Relaxed structures from a DFT study of interstitial P in As2Se3 (P21/c)

They can include metastable forms and reference structures, such as a clean host or a free molecule. Learned potentials proposed many of the starting structures, and made any amorphous part.

A periodic cell (24 As, 1 P and 36 Se atoms, net moment 1 μB), relaxed in HSE06:
61
Lattice="0 9.9959 0 0.1042 0 12.0943 12.9675 0 0.0064" pbc="T T T"
As 3.828 6.768 0.144
As 12.437 6.815 0.133
As 8.086 6.734 0.163
Se 4.508 8.8 1.179
Se 8.707 8.796 1.167
Se 0.137 8.855 1.157
Se 10.585 2.033 1.514
Se 1.963 2.065 1.477
Se 6.225 2.051 1.466
Se 2.279 5.993 1.847
Se 6.598 5.911 1.899
Se 10.928 6.008 1.852
As 1.739 8.118 2.801
As 10.338 8.128 2.802
As 6.02 8.019 2.876
As 0.569 3.083 3.188
As 4.833 3.054 3.177
As 9.212 3.06 3.218
Se 4.178 0.948 4.13
Se 8.65 0.944 4.193
Se 12.946 0.984 4.202
Se 4.572 7.033 4.563
Se 0.353 7.171 4.57
Se 9.055 7.158 4.608
Se 10.842 3.857 4.818
Se 6.397 3.717 4.88
Se 2.109 3.84 4.876
As 6.962 1.6 5.804
As 2.735 1.778 5.892
As 11.471 1.837 5.923
As 5.976 8.167 6.198
As 1.799 8.294 6.187
As 10.278 8.566 6.152
P 11.424 6.706 6.962
Se 2.37 6.236 7.238
Se 6.447 6.1 7.254
Se 9.851 5.307 7.394
Se 8.349 2.598 7.513
Se 4.171 2.905 7.518
Se 12.87 3.007 7.541
Se 4.513 9.071 7.915
Se 0.344 9.189 7.917
Se 8.74 8.934 7.955
As 8.134 6.788 8.833
As 3.926 6.976 8.928
As 12.624 7.096 8.912
As 2.74 1.962 9.245
As 7 1.776 9.337
As 11.468 2.017 9.265
Se 6.498 3.956 10.209
Se 2.201 4.08 10.234
Se 10.874 4.066 10.369
Se 11.132 7.98 10.599
Se 6.775 7.893 10.674
Se 2.556 8 10.655
Se 8.689 1.145 10.932
Se 13.011 1.224 10.928
Se 4.255 1.188 10.951
As 4.955 3.241 11.937
As 9.31 3.197 11.975
As 0.69 3.27 11.954

A periodic cell (24 As, 1 P and 36 Se atoms, charge -1), relaxed in HSE06:
61
Lattice="0 9.9959 0 0.1042 0 12.0943 12.9675 0 0.0064" pbc="T T T"
As 8.178 6.941 0.095
As 12.558 6.522 0.414
Se 12.925 8.734 1.21
Se 8.733 8.934 1.25
Se 3.069 5.292 1.338
Se 4.235 8.804 1.296
Se 1.843 1.917 1.496
Se 6.301 1.992 1.482
Se 10.557 2.148 1.481
Se 6.615 6.038 1.757
Se 10.721 5.912 1.923
P 1.073 5.8 2.157
As 5.944 8.07 2.834
As 10.296 8.072 2.867
As 1.376 7.935 3.016
As 0.45 2.971 3.204
As 4.872 2.973 3.189
As 9.209 3.126 3.239
Se 4.275 0.895 4.222
Se 8.613 1.005 4.197
Se 12.883 0.856 4.283
Se 4.64 6.999 4.571
Se 8.88 7.127 4.597
Se 2.063 3.792 4.8
Se 12.907 7.196 4.828
Se 6.376 3.819 4.87
Se 10.815 3.837 4.89
As 2.701 1.757 5.866
As 7.085 1.793 5.903
As 11.381 1.772 5.947
As 6.01 8.22 6.164
As 10.277 8.342 6.194
As 1.47 8.351 6.289
Se 2.137 6.256 7.221
Se 6.738 6.249 7.277
Se 10.838 6.324 7.319
Se 4.093 2.913 7.492
Se 8.471 2.994 7.503
Se 12.777 2.961 7.551
Se 4.422 9.045 7.8
Se 8.7 9.234 7.814
Se 13.015 9.177 8.041
As 3.811 6.94 8.778
As 8.305 7.16 8.914
As 12.296 7.133 9.104
As 2.77 1.813 9.208
As 7.127 1.946 9.226
As 11.359 1.978 9.266
Se 2.255 3.908 10.231
Se 6.458 4.01 10.23
Se 10.815 4.107 10.253
Se 2.51 7.872 10.592
Se 6.887 8.163 10.609
Se 10.923 8.213 10.642
Se 4.373 1.023 10.825
Se 8.682 1.245 10.924
Se 12.878 1.195 10.958
As 4.976 3.06 11.901
As 0.709 3.204 11.941
As 9.271 3.321 11.939
As 4.223 6.895 11.989

A periodic cell (24 As, 1 P and 36 Se atoms, charge -2, net moment 1 μB), relaxed in HSE06:
61
Lattice="0 9.9959 0 0.1042 0 12.0943 12.9675 0 0.0064" pbc="T T T"
As 8.245 6.737 0.169
As 12.911 6.376 0.401
Se 12.87 8.621 1.214
Se 8.923 8.76 1.206
Se 4.614 8.915 1.256
Se 1.878 1.755 1.504
Se 10.515 2.028 1.502
Se 6.248 2.22 1.483
P 3.147 7.201 1.72
Se 6.656 5.998 1.846
Se 1.363 5.191 1.921
Se 10.638 5.641 1.888
As 6.234 8.142 2.844
As 1.606 8.589 2.846
As 10.335 7.738 2.901
As 0.471 2.837 3.201
As 9.236 3.15 3.232
As 4.847 3.156 3.223
Se 4.32 1.042 4.22
Se 8.583 1.038 4.254
Se 12.872 0.763 4.424
Se 0.654 7.101 4.485
Se 4.756 7.21 4.524
Se 8.803 6.966 4.645
Se 1.997 3.772 4.844
Se 10.894 3.816 4.834
Se 6.41 3.927 4.884
As 2.76 1.782 5.914
As 7.066 1.881 5.924
As 11.348 1.772 5.988
As 10.301 8.181 6.126
As 6.228 8.301 6.149
As 1.764 8.391 6.182
Se 11.002 6.185 7.191
Se 2.554 6.393 7.212
Se 6.646 6.291 7.332
Se 4.092 3 7.546
Se 8.46 3.055 7.548
Se 12.783 2.91 7.593
Se 0.068 9.125 7.731
Se 4.703 9.322 7.757
Se 8.867 9.103 7.856
As 8.336 7.039 8.943
As 12.518 7.06 8.88
As 4.022 7.329 8.89
As 2.842 1.776 9.236
As 11.374 1.883 9.281
As 7.064 2.052 9.262
Se 2.113 3.813 10.241
Se 10.904 4.006 10.302
Se 6.485 4.154 10.264
Se 2.52 8.55 10.324
Se 11.141 7.921 10.543
Se 6.947 7.983 10.661
Se 12.881 0.956 10.894
Se 8.595 1.242 10.934
Se 4.443 1.214 10.95
As 2.531 6.611 11.722
As 4.928 3.333 11.937
As 0.635 2.977 11.977
As 9.315 3.278 11.965

A periodic cell (24 As, 1 P and 36 Se atoms, charge -3), relaxed in HSE06:
61
Lattice="0 9.9959 0 0.1042 0 12.0943 12.9675 0 0.0064" pbc="T T T"
As 8.276 6.742 0.185
As 0.168 6.278 0.308
Se 12.934 8.506 1.177
Se 8.976 8.753 1.224
Se 4.636 8.944 1.267
Se 1.837 1.708 1.492
Se 10.473 2.055 1.49
Se 6.231 2.274 1.48
P 3.276 7.164 1.818
Se 10.569 5.554 1.885
Se 6.664 6.028 1.858
Se 1.414 5.111 1.963
As 1.649 8.535 2.829
As 10.364 7.653 2.897
As 6.27 8.183 2.851
As 0.421 2.81 3.174
As 4.825 3.188 3.228
As 9.239 3.228 3.223
Se 4.31 1.058 4.2
Se 8.563 1.076 4.244
Se 12.853 0.702 4.421
Se 0.689 7.05 4.482
Se 4.793 7.251 4.538
Se 8.785 6.987 4.652
Se 1.94 3.741 4.84
Se 10.91 3.797 4.843
Se 6.38 3.955 4.896
As 2.732 1.753 5.894
As 7.052 1.894 5.912
As 11.333 1.726 5.969
As 10.291 8.21 6.111
As 6.256 8.33 6.168
As 1.745 8.383 6.181
Se 10.97 6.212 7.185
Se 2.557 6.4 7.229
Se 6.692 6.334 7.356
Se 4.048 2.989 7.532
Se 8.445 3.064 7.545
Se 12.764 2.871 7.585
Se 13.032 9.12 7.747
Se 8.865 9.174 7.825
Se 4.708 9.339 7.769
As 12.438 7.091 8.924
As 4.035 7.341 8.899
As 8.411 7.122 8.966
As 2.816 1.764 9.236
As 11.349 1.86 9.28
As 7.033 2.074 9.251
Se 2.089 3.806 10.239
Se 6.445 4.182 10.241
Se 10.888 4.002 10.278
Se 2.53 8.504 10.359
Se 11.017 8.023 10.498
Se 6.983 8.021 10.676
Se 12.851 0.941 10.901
Se 4.429 1.226 10.944
Se 8.554 1.265 10.934
As 2.661 6.573 11.784
As 9.295 3.31 11.943
As 4.896 3.354 11.919
As 0.615 2.967 11.981

A periodic cell (24 As, 1 P and 36 Se atoms, charge +3), relaxed in DD-RSH-CAM:
61
Lattice="0 9.9959 0 0.1042 0 12.0943 12.9675 0 0.0064" pbc="T T T"
P 2.728 0.193 0.011
As 3.669 6.844 0.125
As 12.404 6.678 0.161
As 8.1 6.88 0.163
Se 8.852 8.884 1.209
Se 4.17 8.964 1.22
Se 12.963 8.727 1.273
Se 2.24 1.951 1.389
Se 10.518 2.035 1.465
Se 6.285 2.131 1.496
Se 2.259 5.895 1.842
Se 10.821 5.862 1.841
Se 6.483 6.185 1.863
As 10.362 7.987 2.846
As 1.572 7.917 2.916
As 4.883 3.113 3.233
As 9.251 3.059 3.211
As 6.683 8.024 3.327
As 0.146 2.886 3.405
Se 4.343 0.989 4.199
Se 8.65 1.018 4.275
Se 12.79 0.713 4.361
Se 8.771 6.992 4.525
Se 0.179 6.896 4.594
Se 4.9 7.17 4.664
Se 1.901 3.718 4.804
Se 11.131 3.726 4.751
Se 6.433 3.907 4.887
As 2.702 1.696 5.813
As 7.1 1.884 5.936
As 11.386 1.684 6.088
As 1.591 8.112 6.168
As 10.214 8.29 6.24
As 5.999 8.395 6.45
Se 2.294 6.069 7.158
Se 10.736 6.179 7.197
Se 6.681 6.299 7.327
Se 4.04 2.939 7.433
Se 8.53 3.089 7.512
Se 12.844 2.897 7.602
Se 13.004 8.935 7.846
Se 4.26 9.014 7.977
Se 8.836 9.12 8.004
As 12.403 6.832 8.837
As 3.816 6.823 8.851
As 8.232 7.014 9.011
As 2.657 1.953 9.11
As 7.203 2.026 9.218
As 11.413 1.97 9.344
Se 2.131 3.993 10.205
Se 6.442 4.078 10.23
Se 10.95 4.096 10.342
Se 2.281 7.72 10.512
Se 11.147 7.882 10.632
Se 4.465 1.21 10.71
Se 6.822 8.064 10.676
Se 8.696 1.281 10.929
Se 12.944 1.086 10.971
As 0.748 3.104 11.979
As 4.995 3.252 11.966
As 9.31 3.337 11.96

A periodic cell (24 As, 1 P and 36 Se atoms, charge +2, net moment 1 μB), relaxed in DD-RSH-CAM:
61
Lattice="0 9.9959 0 0.1042 0 12.0943 12.9675 0 0.0064" pbc="T T T"
P 2.462 0.363 0.07
As 3.835 6.782 0.201
As 8.12 6.761 0.165
As 12.447 6.809 0.186
Se 8.756 8.781 1.241
Se 2.056 2.197 1.347
Se 0.047 8.824 1.33
Se 4.498 8.82 1.276
Se 6.222 2.084 1.499
Se 10.538 2.062 1.457
Se 2.275 5.936 1.855
Se 6.611 5.896 1.863
Se 10.923 5.932 1.868
As 1.688 7.997 2.916
As 6.094 7.962 2.935
As 10.314 8.01 2.911
As 4.835 3.082 3.238
As 9.245 3.086 3.201
As 0.122 3.041 3.434
Se 4.209 0.97 4.179
Se 8.671 1.014 4.221
Se 12.811 0.817 4.291
Se 0.298 7.009 4.625
Se 4.663 6.995 4.614
Se 8.949 6.982 4.634
Se 11.048 3.765 4.804
Se 1.891 3.784 4.874
Se 6.404 3.805 4.902
As 2.639 1.716 5.847
As 7.087 1.758 5.901
As 11.38 1.68 6.047
As 1.712 8.184 6.233
As 6.04 8.204 6.224
As 10.317 8.215 6.231
Se 2.351 6.137 7.256
Se 6.69 6.167 7.274
Se 10.984 6.188 7.275
Se 4.036 2.912 7.459
Se 8.47 2.955 7.52
Se 12.788 2.909 7.598
Se 0.201 9.04 7.927
Se 4.487 9.008 7.901
Se 8.813 9.048 7.934
As 3.967 6.883 8.874
As 8.231 6.954 8.945
As 12.546 6.956 8.939
As 2.599 1.982 9.13
As 7.165 1.883 9.245
As 11.319 1.965 9.302
Se 6.424 3.97 10.205
Se 2.09 4.07 10.158
Se 10.803 4.098 10.263
Se 2.558 7.871 10.598
Se 6.838 7.957 10.659
Se 11.164 7.975 10.661
Se 4.32 1.185 10.793
Se 8.691 1.198 10.957
Se 12.871 1.194 10.976
As 0.584 3.304 11.889
As 9.262 3.291 11.948
As 4.965 3.246 11.968

A periodic cell (24 As, 1 P and 36 Se atoms, charge +1), relaxed in DD-RSH-CAM:
61
Lattice="0 9.9959 0 0.1042 0 12.0943 12.9675 0 0.0064" pbc="T T T"
As 3.879 6.786 0.092
As 12.503 6.697 0.193
As 7.995 6.818 0.159
Se 0.144 8.775 1.175
Se 4.414 8.842 1.182
Se 8.734 8.81 1.246
Se 1.991 1.944 1.499
Se 6.303 2.048 1.501
Se 10.577 2.038 1.508
Se 10.917 5.872 1.818
Se 2.4 5.952 1.819
Se 6.5 5.985 1.874
As 1.867 8.085 2.733
As 10.269 7.928 2.848
As 5.951 8.093 2.876
As 0.608 2.999 3.19
As 4.89 3.03 3.21
As 9.248 3.104 3.223
Se 4.326 0.924 4.213
Se 8.723 1.005 4.28
Se 12.891 0.954 4.256
Se 0.476 6.978 4.395
Se 8.78 6.836 4.477
Se 4.604 7.083 4.633
Se 10.907 3.964 4.734
Se 2.147 3.781 4.866
Se 6.438 3.792 4.889
P 10.686 6.898 5.721
As 2.799 1.748 5.912
As 7.094 1.752 5.914
As 11.44 1.974 5.922
As 1.633 8.127 6.108
As 6.017 8.254 6.241
As 10.456 9.057 6.489
Se 2.225 6.181 7.278
Se 6.664 6.21 7.291
Se 4.184 2.943 7.522
Se 8.469 2.895 7.554
Se 12.925 2.969 7.565
Se 10.394 5.734 7.626
Se 12.618 8.751 7.715
Se 4.452 9.051 7.9
Se 8.855 9.114 8.234
As 12.249 6.657 8.93
As 3.856 6.955 8.894
As 8.142 6.927 9.052
As 2.831 1.924 9.256
As 7.101 1.929 9.304
As 11.482 1.978 9.252
Se 2.219 3.998 10.284
Se 6.527 4.043 10.281
Se 10.922 4.043 10.347
Se 2.499 7.935 10.62
Se 11.139 7.838 10.701
Se 6.686 8.043 10.697
Se 13.006 1.134 10.904
Se 4.397 1.171 10.921
Se 8.71 1.211 10.954
As 0.711 3.141 11.983
As 5.005 3.214 11.978
As 9.316 3.247 12

A periodic cell (24 As, 1 P and 36 Se atoms, net moment 1 μB), relaxed in DD-RSH-CAM:
61
Lattice="0 9.9959 0 0.1042 0 12.0943 12.9675 0 0.0064" pbc="T T T"
As 3.827 6.771 0.144
As 12.437 6.817 0.134
As 8.086 6.736 0.163
Se 4.507 8.801 1.181
Se 8.706 8.797 1.168
Se 0.136 8.856 1.159
Se 6.224 2.05 1.466
Se 10.583 2.031 1.514
Se 1.961 2.064 1.476
Se 2.279 5.996 1.848
Se 6.599 5.913 1.898
Se 10.928 6.01 1.852
As 1.737 8.119 2.803
As 10.336 8.129 2.804
As 6.019 8.02 2.876
As 0.569 3.083 3.187
As 4.834 3.054 3.176
As 9.213 3.061 3.217
Se 4.178 0.95 4.129
Se 8.651 0.946 4.195
Se 12.946 0.986 4.202
Se 4.575 7.031 4.564
Se 0.355 7.169 4.572
Se 9.056 7.157 4.609
Se 10.842 3.858 4.816
Se 6.397 3.719 4.879
Se 2.109 3.841 4.875
As 6.962 1.603 5.803
As 2.735 1.78 5.89
As 11.471 1.838 5.922
As 5.978 8.165 6.199
As 1.8 8.291 6.189
As 10.275 8.566 6.153
P 11.425 6.705 6.959
Se 2.371 6.234 7.239
Se 6.446 6.098 7.256
Se 9.851 5.309 7.396
Se 8.349 2.601 7.513
Se 4.17 2.905 7.517
Se 12.869 3.007 7.54
Se 4.513 9.069 7.915
Se 0.344 9.186 7.916
Se 8.739 8.931 7.957
As 8.133 6.785 8.834
As 3.926 6.975 8.928
As 12.621 7.095 8.913
As 2.741 1.961 9.244
As 7.002 1.775 9.336
As 11.469 2.016 9.264
Se 6.498 3.954 10.209
Se 2.201 4.078 10.234
Se 10.873 4.064 10.368
Se 11.134 7.983 10.6
Se 6.777 7.895 10.673
Se 2.557 8.001 10.654
Se 8.689 1.144 10.931
Se 4.256 1.187 10.949
Se 13.011 1.223 10.927
As 4.955 3.238 11.935
As 9.31 3.195 11.973
As 0.69 3.268 11.953

A periodic cell (24 As, 1 P and 36 Se atoms, charge -1), relaxed in DD-RSH-CAM:
61
Lattice="0 9.9959 0 0.1042 0 12.0943 12.9675 0 0.0064" pbc="T T T"
As 8.176 6.944 0.096
As 12.556 6.525 0.415
Se 12.923 8.735 1.214
Se 3.06 5.29 1.328
Se 4.226 8.803 1.3
Se 8.732 8.935 1.252
Se 1.844 1.918 1.496
Se 6.301 1.99 1.481
Se 10.558 2.149 1.48
Se 6.611 6.041 1.756
Se 10.718 5.914 1.921
P 1.071 5.801 2.159
As 5.938 8.071 2.835
As 10.294 8.072 2.869
As 1.374 7.938 3.02
As 0.452 2.973 3.204
As 4.874 2.975 3.186
As 9.213 3.13 3.238
Se 4.276 0.899 4.22
Se 8.616 1.009 4.196
Se 12.885 0.859 4.283
Se 4.641 6.995 4.573
Se 8.882 7.125 4.599
Se 2.064 3.795 4.799
Se 12.907 7.195 4.829
Se 6.377 3.82 4.868
Se 10.819 3.839 4.888
As 2.702 1.759 5.864
As 7.087 1.794 5.901
As 11.382 1.775 5.946
As 6.01 8.216 6.164
As 10.278 8.339 6.196
As 1.469 8.349 6.291
Se 2.136 6.255 7.223
Se 6.737 6.247 7.279
Se 10.838 6.323 7.324
Se 4.093 2.913 7.491
Se 8.471 2.994 7.503
Se 12.777 2.962 7.551
Se 4.422 9.042 7.798
Se 8.699 9.23 7.815
Se 13.017 9.175 8.043
As 3.808 6.94 8.78
As 8.301 7.157 8.916
As 12.298 7.133 9.107
As 2.773 1.809 9.205
As 7.13 1.942 9.225
As 11.362 1.978 9.266
Se 2.259 3.904 10.229
Se 6.458 4.005 10.228
Se 10.814 4.106 10.252
Se 2.509 7.878 10.59
Se 6.886 8.165 10.609
Se 10.928 8.215 10.647
Se 4.375 1.02 10.824
Se 8.685 1.243 10.923
Se 12.878 1.195 10.958
As 4.978 3.056 11.899
As 0.712 3.203 11.939
As 9.272 3.319 11.938
As 4.218 6.898 11.989

A periodic cell (24 As, 1 P and 36 Se atoms, charge -2, net moment 1 μB), relaxed in DD-RSH-CAM:
61
Lattice="0 9.9959 0 0.1042 0 12.0943 12.9675 0 0.0064" pbc="T T T"
As 8.245 6.739 0.171
As 12.909 6.377 0.401
Se 12.866 8.621 1.215
Se 8.923 8.76 1.207
Se 4.614 8.916 1.258
Se 1.876 1.756 1.505
Se 10.514 2.027 1.501
Se 6.247 2.22 1.483
P 3.148 7.202 1.722
Se 6.657 5.999 1.847
Se 1.362 5.192 1.919
Se 10.637 5.643 1.889
As 6.232 8.142 2.843
As 1.603 8.589 2.846
As 10.335 7.74 2.902
As 0.471 2.84 3.201
As 4.849 3.157 3.222
As 9.237 3.15 3.231
Se 4.319 1.044 4.22
Se 8.584 1.04 4.254
Se 12.875 0.766 4.424
Se 0.656 7.099 4.485
Se 4.759 7.209 4.525
Se 8.804 6.965 4.646
Se 1.996 3.774 4.843
Se 10.894 3.817 4.833
Se 6.41 3.929 4.883
As 2.76 1.784 5.913
As 7.066 1.883 5.923
As 11.349 1.774 5.986
As 10.302 8.179 6.127
As 6.228 8.3 6.15
As 1.764 8.388 6.182
Se 11.002 6.184 7.193
Se 2.554 6.391 7.213
Se 6.644 6.29 7.334
Se 4.091 3.002 7.546
Se 8.458 3.055 7.548
Se 12.782 2.911 7.593
Se 0.069 9.122 7.732
Se 4.705 9.321 7.755
Se 8.869 9.1 7.858
As 8.333 7.037 8.944
As 12.517 7.059 8.879
As 4.022 7.329 8.889
As 2.844 1.775 9.236
As 11.375 1.882 9.281
As 7.064 2.051 9.262
Se 2.114 3.811 10.242
Se 10.903 4.003 10.302
Se 6.484 4.152 10.263
Se 2.521 8.549 10.324
Se 11.143 7.922 10.543
Se 6.948 7.985 10.662
Se 12.882 0.956 10.893
Se 4.444 1.213 10.949
Se 8.595 1.241 10.933
As 2.529 6.612 11.722
As 4.928 3.331 11.935
As 0.636 2.975 11.976
As 9.315 3.275 11.964

A periodic cell (24 As, 1 P and 36 Se atoms, charge -3), relaxed in DD-RSH-CAM:
61
Lattice="0 9.9959 0 0.1042 0 12.0943 12.9675 0 0.0064" pbc="T T T"
As 8.275 6.743 0.186
As 0.162 6.276 0.309
Se 12.93 8.504 1.177
Se 8.976 8.752 1.225
Se 4.636 8.944 1.27
Se 1.835 1.708 1.493
Se 10.471 2.055 1.49
Se 6.23 2.273 1.479
P 3.276 7.165 1.819
Se 10.569 5.557 1.885
Se 6.665 6.029 1.858
Se 1.416 5.114 1.961
As 1.644 8.535 2.828
As 10.364 7.655 2.898
As 6.269 8.182 2.851
As 0.423 2.813 3.175
As 4.827 3.189 3.227
As 9.24 3.228 3.222
Se 4.309 1.06 4.199
Se 8.563 1.079 4.244
Se 12.856 0.707 4.42
Se 0.69 7.05 4.482
Se 4.794 7.248 4.539
Se 8.786 6.987 4.652
Se 1.94 3.744 4.84
Se 10.91 3.798 4.841
Se 6.38 3.957 4.895
As 2.732 1.756 5.893
As 7.051 1.896 5.911
As 11.334 1.728 5.967
As 10.292 8.208 6.113
As 6.256 8.328 6.168
As 1.745 8.38 6.181
Se 10.97 6.21 7.188
Se 2.558 6.398 7.229
Se 6.69 6.334 7.358
Se 4.047 2.99 7.531
Se 8.443 3.065 7.546
Se 12.761 2.873 7.585
Se 0.065 9.118 7.741
Se 8.866 9.171 7.825
Se 4.709 9.338 7.768
As 12.437 7.09 8.925
As 4.035 7.341 8.898
As 8.408 7.121 8.967
As 2.818 1.764 9.235
As 11.35 1.859 9.279
As 7.033 2.073 9.251
Se 2.091 3.804 10.239
Se 6.444 4.18 10.24
Se 10.888 3.999 10.277
Se 2.531 8.502 10.359
Se 11.018 8.025 10.499
Se 6.984 8.023 10.677
Se 12.852 0.94 10.9
Se 4.43 1.225 10.944
Se 8.554 1.264 10.932
As 2.659 6.574 11.785
As 9.295 3.308 11.941
As 4.895 3.353 11.918
As 0.617 2.965 11.98

A periodic cell (24 As and 36 Se atoms), relaxed in HSE06:
60
Lattice="0 9.9959 0 0.1042 0 12.0943 12.9675 0 0.0064" pbc="T T T"
As 12.428 6.741 0.185
As 3.817 6.761 0.169
As 8.121 6.797 0.165
Se 0.124 8.786 1.197
Se 4.459 8.812 1.201
Se 8.782 8.836 1.192
Se 1.938 2.013 1.486
Se 6.25 2.086 1.499
Se 10.553 2.07 1.494
Se 2.308 5.946 1.883
Se 6.62 5.968 1.879
Se 10.882 5.95 1.879
As 1.686 8.042 2.869
As 6.033 8.066 2.869
As 10.325 8.065 2.872
As 0.552 3.027 3.213
As 4.855 3.076 3.22
As 9.182 3.082 3.223
Se 12.9 0.933 4.219
Se 4.285 0.97 4.217
Se 8.579 0.982 4.213
Se 0.32 7.034 4.6
Se 4.646 7.074 4.601
Se 8.93 7.075 4.593
Se 2.089 3.806 4.893
Se 6.405 3.845 4.89
Se 10.76 3.82 4.883
As 2.753 1.758 5.918
As 7.074 1.806 5.922
As 11.389 1.771 5.919
As 1.699 8.223 6.22
As 10.332 8.245 6.204
As 6.021 8.269 6.22
Se 6.682 6.226 7.248
Se 2.371 6.188 7.257
Se 10.965 6.2 7.25
Se 12.788 2.937 7.542
Se 4.131 2.952 7.537
Se 8.463 2.993 7.535
Se 0.174 9.033 7.918
Se 4.488 9.067 7.919
Se 8.837 9.084 7.919
As 12.544 6.931 8.912
As 3.927 6.96 8.922
As 8.234 6.99 8.92
As 2.777 1.927 9.269
As 11.402 1.945 9.269
As 7.077 1.998 9.26
Se 2.172 4.023 10.264
Se 6.473 4.085 10.265
Se 10.833 4.052 10.263
Se 2.533 7.944 10.644
Se 11.174 7.936 10.646
Se 6.843 7.986 10.64
Se 4.36 1.207 10.936
Se 8.624 1.228 10.937
Se 12.962 1.175 10.936
As 0.654 3.212 11.969
As 4.959 3.263 11.974
As 9.292 3.268 11.963

A periodic cell (24 As and 36 Se atoms), relaxed in DD-RSH-CAM:
60
Lattice="0 9.9959 0 0.1042 0 12.0943 12.9675 0 0.0064" pbc="T T T"
As 12.431 6.738 0.184
As 3.818 6.763 0.17
As 8.123 6.795 0.163
Se 0.125 8.783 1.197
Se 4.462 8.813 1.201
Se 8.782 8.832 1.193
Se 1.939 2.008 1.484
Se 6.251 2.082 1.496
Se 10.554 2.065 1.491
Se 2.311 5.944 1.883
Se 10.883 5.95 1.877
Se 6.617 5.966 1.873
As 1.687 8.039 2.869
As 6.032 8.062 2.869
As 10.325 8.062 2.872
As 0.554 3.024 3.209
As 4.859 3.075 3.217
As 9.188 3.08 3.22
Se 12.903 0.931 4.217
Se 4.288 0.97 4.213
Se 8.582 0.981 4.21
Se 0.323 7.028 4.599
Se 4.648 7.068 4.601
Se 8.934 7.071 4.594
Se 2.09 3.802 4.888
Se 6.409 3.845 4.886
Se 10.765 3.817 4.879
As 2.757 1.757 5.914
As 7.077 1.807 5.918
As 11.391 1.769 5.915
As 1.7 8.216 6.22
As 10.336 8.24 6.205
As 6.023 8.262 6.221
Se 6.685 6.221 7.248
Se 2.373 6.182 7.256
Se 10.966 6.195 7.25
Se 4.133 2.949 7.534
Se 12.79 2.934 7.539
Se 8.464 2.992 7.533
Se 0.176 9.027 7.918
Se 4.489 9.063 7.917
Se 8.84 9.08 7.916
As 12.545 6.926 8.911
As 3.927 6.957 8.921
As 8.235 6.987 8.918
As 2.781 1.922 9.265
As 11.407 1.941 9.266
As 7.081 1.994 9.256
Se 2.174 4.017 10.261
Se 10.835 4.046 10.26
Se 6.475 4.08 10.262
Se 2.537 7.944 10.643
Se 11.178 7.933 10.644
Se 6.847 7.986 10.638
Se 4.364 1.202 10.932
Se 8.627 1.224 10.933
Se 12.964 1.168 10.933
As 0.656 3.205 11.965
As 4.962 3.257 11.969
As 9.294 3.263 11.959

A periodic cell (24 As, 1 P and 36 Se atoms, charge +3), relaxed in r2SCAN+rVV10:
61
Lattice="0 9.9959 0 0.1042 0 12.0943 12.9675 0 0.0064" pbc="T T T"
P 2.72 0.191 0.03
As 3.684 6.825 0.12
As 12.413 6.677 0.158
As 8.101 6.864 0.151
Se 8.851 8.882 1.209
Se 4.187 8.96 1.244
Se 12.954 8.735 1.296
Se 2.23 1.959 1.437
Se 10.524 2.017 1.466
Se 6.307 2.112 1.491
Se 10.836 5.83 1.849
Se 2.268 5.858 1.845
Se 6.476 6.117 1.847
As 10.377 7.974 2.849
As 1.593 7.9 2.928
As 9.21 3.041 3.195
As 4.88 3.107 3.229
As 6.666 7.971 3.312
As 0.128 2.93 3.391
Se 4.352 0.96 4.2
Se 12.778 0.727 4.323
Se 8.631 0.98 4.262
Se 8.776 6.939 4.534
Se 0.17 6.878 4.602
Se 4.849 7.158 4.652
Se 1.915 3.73 4.792
Se 11.075 3.754 4.767
Se 6.42 3.907 4.903
As 2.7 1.683 5.815
As 7.1 1.87 5.95
As 11.372 1.683 6.085
As 1.612 8.125 6.157
As 10.239 8.289 6.233
As 6 8.405 6.422
Se 2.326 6.065 7.142
Se 10.758 6.169 7.208
Se 6.683 6.293 7.313
Se 4.05 2.953 7.438
Se 8.562 3.113 7.501
Se 12.839 2.925 7.596
Se 13.029 8.959 7.857
Se 4.278 9.04 7.982
Se 8.863 9.141 8.004
As 3.846 6.823 8.851
As 12.431 6.838 8.853
As 8.239 7.017 9.011
As 2.633 1.979 9.11
As 7.201 2.039 9.201
As 11.388 1.972 9.339
Se 2.12 4.033 10.223
Se 6.451 4.118 10.218
Se 10.923 4.12 10.328
Se 2.282 7.731 10.501
Se 11.145 7.909 10.635
Se 4.48 1.212 10.708
Se 6.807 8.082 10.675
Se 8.677 1.27 10.931
Se 12.918 1.086 10.985
As 0.724 3.126 12
As 5.017 3.279 11.969
As 9.294 3.339 11.967

A periodic cell (24 As, 1 P and 36 Se atoms, charge +2, atomic moments summing to 0.6 μB), relaxed in r2SCAN+rVV10:
61
Lattice="0 9.9959 0 0.1042 0 12.0943 12.9675 0 0.0064" pbc="T T T"
As 3.781 6.666 0.039
As 8.084 6.744 0.146
As 12.509 6.704 0.189
Se 0.313 8.781 1.136
Se 8.735 8.813 1.153
Se 4.178 8.761 1.252
Se 1.947 1.97 1.404
Se 6.263 1.964 1.429
Se 10.54 1.968 1.443
Se 2.32 5.803 1.798
Se 6.514 5.927 1.832
Se 10.934 5.937 1.868
As 2.018 8.031 2.651
As 10.307 8.067 2.82
As 5.957 8.028 2.857
As 9.086 2.946 3.107
As 0.509 2.96 3.091
As 4.857 2.99 3.142
Se 4.216 0.901 4.194
Se 8.569 0.869 4.189
Se 12.887 0.905 4.209
Se 4.611 7.021 4.591
Se 8.915 7.042 4.56
Se 0.168 7.141 4.647
Se 2.105 3.833 4.723
Se 10.794 3.914 4.738
Se 6.415 3.791 4.812
As 2.707 1.809 5.891
As 7.055 1.76 5.897
As 11.347 1.839 5.855
P 12.733 5.265 5.997
As 10.327 8.225 6.151
As 1.716 8.272 6.222
As 6.018 8.273 6.179
Se 2.36 6.167 7.208
Se 6.626 6.189 7.203
Se 10.997 6.17 7.381
Se 12.778 2.9 7.546
Se 4.141 2.992 7.479
Se 8.477 2.979 7.481
Se 8.888 9.005 7.924
Se 0.211 9.127 7.939
Se 4.493 9.105 7.885
As 8.137 6.913 8.924
As 3.948 6.964 8.862
As 12.694 7.046 9.035
As 2.763 1.965 9.21
As 7.075 1.968 9.197
As 11.307 1.933 9.281
Se 2.163 4.074 10.223
Se 6.502 4.073 10.225
Se 10.816 4.08 10.248
Se 2.495 7.953 10.573
Se 6.778 7.969 10.636
Se 11.216 7.975 10.691
Se 4.333 1.18 10.87
Se 8.651 1.176 10.864
Se 12.898 1.171 10.925
As 0.627 3.223 11.922
As 4.979 3.218 11.932
As 9.271 3.228 11.939
